Crystal record: Ag3Cu2NiAl2 (Amm2)

Ag3Cu2NiAl2 was derived from Ag3Cu2NiSn2 (Amm2; itself made from Cu3Sn by substitution) by replacing Sn by Al.

Structure relaxed by PBEsol in the program VASP. Relaxed separately: the machine-learned potential PET-OMat-S.

Computing times, on virtual CPUs of a shared server
Method | k-points | One run
PBEsol (VASP) | 8×8×8 | 2.9 min on 2 CPUs
PET-OMat-S | n/a | under 1 s on 1 CPU
One run is the wall time to compute the 8-atom cell from scratch, at fixed geometry with those k-points, plus any analysis of its bands, orbitals and charges, which differs between methods.

The density of states is a broadened average over interpolated bands, and can be 20% or more from the value at the Fermi level itself. The properties listed below are for a state with no moment on Ni.

The crystal is orthorhombic, Amm2 (No. 38), with a = 4.363 Å, b = 5.400 Å, c = 9.495 Å. Its sites are Ni 2a (0, 0, 0.827); Cu 4e (1/2, 0.258, 0.415); Ag 4d (0, 0.253, 0.075), 2b (1/2, 0, 0.174); Al 2b (1/2, 0, 0.684), 2a (0, 0, 0.336).

At 0 K, PET-OMat-S finds no imaginary vibration in a supercell of 64 atoms.

Method | Formation energy (eV/atom) | Volume per atom (Å³) | Bulk modulus (GPa) | Density of states at E_F (states/eV per atom)
PBEsol | −0.103 | 13.98 | n/a | 0.35
PET-OMat-S | −0.080 | 14.62 | 117 | n/a

It has no band gap in PBEsol.